Relaxed structures: MgZnSiO4

In MgZnSiO4, one Mg atom in 4 was replaced by Li, Cu or Ag. All runs used one cell of 28 atoms, in which the atoms and the lattice relaxed.

MgZnSiO4 (Pmc21), relaxed in r2SCAN:
{"group": "Pmc2_1", "cell": {"a": 2.794, "b": 4.964, "c": 9.095}, "sites": [["Mg", "2b", 0.5, 0.2863, 0.1974], ["O", "2a", 0, 0.0786, 0.3261], ["O", "2a", 0, 0.4254, 0.667], ["O", "2b", 0.5, 0.035, 0.5602], ["O", "2b", 0.5, 0.4521, 0.4328], ["Si", "2a", 0, 0.2455, 0.501], ["Zn", "2b", 0.5, 0.2161, 0.8155]]}

MgZnSiO4 (Pmc21), relaxed in PBEsol:
{"group": "Pmc2_1", "cell": {"a": 2.8, "b": 4.968, "c": 9.103}, "sites": [["Mg", "2b", 0.5, 0.288, 0.1963], ["O", "2a", 0, 0.0801, 0.325], ["O", "2a", 0, 0.4224, 0.6684], ["O", "2b", 0.5, 0.0329, 0.5588], ["O", "2b", 0.5, 0.4536, 0.434], ["Si", "2a", 0, 0.2448, 0.501], ["Zn", "2b", 0.5, 0.2149, 0.8165]]}

Li substituting for Mg in MgZnSiO4 (Pmc21), 1 in 4, spin-polarized, relaxed in r2SCAN:
28
Lattice="5.5349 0 0 2.7674 -4.9472 0.0197 -2.7674 0.036 -9.2459" pbc="T T T"
Si -0.007 -1.148 -9.222
Si 2.774 -1.148 -9.222
O -1.384 -0.138 -8.676
O 1.384 -0.124 -8.665
Li 1.384 -3.31 -8.102
O -0.026 -2.054 -7.688
O 2.794 -2.054 -7.688
Mg 4.151 -3.547 -7.273
Zn -1.384 -0.918 -6.562
Zn 1.384 -1.256 -6.391
O 2.833 -4.664 -6.086
O 5.469 -4.664 -6.086
O 1.384 -2.757 -5.164
O 4.151 -2.727 -5.228
Si 2.772 -3.739 -4.552
Si 5.531 -3.739 -4.552
O 6.919 -4.747 -3.968
O 4.151 -4.737 -3.92
O 2.772 -2.795 -3.047
O 5.531 -2.795 -3.047
Mg 4.151 -1.367 -2.804
Mg 1.384 -1.394 -2.74
Zn 4.151 -3.839 -1.775
Zn 6.919 -3.855 -1.656
O -0.008 -0.369 -1.568
O 2.775 -0.369 -1.568
O 1.384 -2.219 -0.608
O 4.151 -2.25 -0.557

Li substituting for Mg in MgZnSiO4 (Pmc21), 1 in 4, spin-polarized, relaxed in PBEsol:
28
Lattice="5.5489 0 0 2.7744 -4.9519 0.0196 -2.7744 0.0358 -9.2411" pbc="T T T"
Si -0.006 -1.15 -9.218
Si 2.781 -1.15 -9.218
O -1.387 -0.131 -8.683
O 1.387 -0.116 -8.674
Li 1.387 -3.325 -8.041
O -0.025 -2.045 -7.674
O 2.799 -2.045 -7.674
Mg 4.162 -3.543 -7.284
Zn -1.387 -0.911 -6.556
Zn 1.387 -1.236 -6.371
O 2.834 -4.646 -6.103
O 5.489 -4.646 -6.103
O 4.162 -2.717 -5.216
O 1.387 -2.736 -5.144
Si 2.778 -3.746 -4.556
Si 5.546 -3.746 -4.556
O 6.936 -4.76 -3.982
O 4.162 -4.752 -3.935
O 2.78 -2.817 -3.034
O 5.543 -2.817 -3.034
Mg 1.387 -1.406 -2.757
Mg 4.162 -1.379 -2.817
Zn 4.162 -3.851 -1.759
Zn 6.936 -3.867 -1.651
O -0.008 -0.38 -1.581
O 2.782 -0.38 -1.581
O 1.387 -2.232 -0.599
O 4.162 -2.26 -0.546

Cu substituting for Mg in MgZnSiO4 (Pmc21), 1 in 4, spin-polarized, relaxed in r2SCAN:
28
Lattice="5.5472 0 0 2.7736 -4.9557 -0.0142 -2.7736 -0.0261 -9.1566" pbc="T T T"
O -1.387 -0.24 -8.658
O 1.387 -0.2 -8.663
O 0.013 -2.095 -7.607
O 2.76 -2.095 -7.607
Mg 4.16 -3.552 -7.479
Cu 1.387 -3.48 -7.306
Zn 4.16 -1.052 -6.274
O 2.769 -4.512 -6.207
O 5.552 -4.512 -6.207
Zn 1.387 -1.068 -6.25
O 4.16 -2.67 -5.137
O 1.387 -2.643 -5.059
Si 2.776 -3.727 -4.564
Si 5.545 -3.727 -4.564
O 4.16 -4.807 -4.109
O 6.934 -4.804 -4.078
O 2.785 -2.913 -3.007
O 5.536 -2.913 -3.007
Mg 1.387 -1.453 -2.856
Mg 4.16 -1.459 -2.797
Zn 6.934 -3.919 -1.708
Zn 4.16 -3.926 -1.62
O 0.01 -0.452 -1.632
O 2.763 -0.452 -1.632
O 1.387 -2.319 -0.558
O 4.16 -2.262 -0.603
Si 2.775 -1.235 -0.023
Si 5.546 -1.235 -0.023

Cu substituting for Mg in MgZnSiO4 (Pmc21), 1 in 4, spin-polarized, relaxed in PBEsol:
28
Lattice="5.5542 0 0 2.7771 -4.9578 -0.0119 -2.7771 -0.0217 -9.1676" pbc="T T T"
O -1.389 -0.227 -8.677
O 1.389 -0.188 -8.692
O 0.016 -2.073 -7.601
O 2.761 -2.073 -7.601
Mg 4.166 -3.539 -7.51
Cu 1.389 -3.47 -7.314
Zn 1.389 -1.064 -6.256
Zn 4.166 -1.038 -6.266
O 2.775 -4.495 -6.222
O 5.557 -4.495 -6.222
O 4.166 -2.652 -5.119
O 1.389 -2.625 -5.039
Si 2.779 -3.726 -4.568
Si 5.552 -3.726 -4.568
O 4.166 -4.816 -4.132
O 6.943 -4.815 -4.098
O 2.788 -2.933 -2.994
O 5.543 -2.933 -2.994
Mg 1.389 -1.463 -2.881
Mg 4.166 -1.47 -2.814
Zn 6.943 -3.928 -1.698
Zn 4.166 -3.936 -1.608
O 0.014 -0.465 -1.646
O 2.764 -0.465 -1.646
O 4.166 -2.272 -0.594
O 1.389 -2.335 -0.535
Si 2.78 -1.235 -0.025
Si 5.552 -1.235 -0.025

Ag substituting for Mg in MgZnSiO4 (Pmc21), 1 in 4, spin-polarized, relaxed in r2SCAN:
28
Lattice="5.5836 0 0 2.7918 -5.0039 -0.0151 -2.7918 -0.0279 -9.2476" pbc="T T T"
O -1.396 -0.238 -8.9
O 1.396 -0.169 -8.787
O -0.069 -1.997 -7.699
O 2.86 -1.997 -7.699
Mg 4.188 -3.581 -7.486
Ag 1.396 -3.546 -7.503
Zn 1.396 -1.137 -6.303
O 2.84 -4.628 -6.184
O 5.535 -4.628 -6.184
Zn 4.188 -1.051 -6.243
O 4.188 -2.726 -5.188
O 1.396 -2.704 -5.092
Si 2.797 -3.783 -4.574
Si 5.578 -3.783 -4.574
O 6.979 -4.854 -4.097
O 4.188 -4.839 -4.075
O 2.806 -2.941 -3.034
O 5.57 -2.941 -3.034
Mg 1.396 -1.487 -2.852
Mg 4.188 -1.473 -2.836
Zn 4.188 -3.965 -1.68
Zn 6.979 -3.971 -1.691
O -0.008 -0.465 -1.683
O 2.8 -0.465 -1.683
O 1.396 -2.329 -0.616
O 4.188 -2.274 -0.595
Si 2.788 -1.224 -0.068
Si 5.587 -1.224 -0.068

Ag substituting for Mg in MgZnSiO4 (Pmc21), 1 in 4, spin-polarized, relaxed in PBEsol:
28
Lattice="5.5896 0 0 2.7948 -5.0014 -0.015 -2.7948 -0.0276 -9.2603" pbc="T T T"
O -1.397 -0.223 -8.92
O 1.397 -0.162 -8.815
O -0.066 -1.983 -7.698
O 2.861 -1.983 -7.698
Mg 4.192 -3.572 -7.524
Ag 1.397 -3.543 -7.509
Zn 1.397 -1.138 -6.317
O 2.846 -4.613 -6.201
O 5.538 -4.613 -6.201
Zn 4.192 -1.043 -6.243
O 4.192 -2.709 -5.175
O 1.397 -2.687 -5.08
Si 2.8 -3.781 -4.58
Si 5.584 -3.781 -4.58
O 6.987 -4.861 -4.117
O 4.192 -4.845 -4.095
O 2.808 -2.955 -3.023
O 5.577 -2.955 -3.023
Mg 1.397 -1.493 -2.872
Mg 4.192 -1.481 -2.852
Zn 4.192 -3.97 -1.67
Zn 6.987 -3.973 -1.686
O -0.006 -0.474 -1.695
O 2.801 -0.474 -1.695
O 1.397 -2.337 -0.597
O 4.192 -2.281 -0.589
Si 2.793 -1.224 -0.069
Si 5.591 -1.224 -0.069
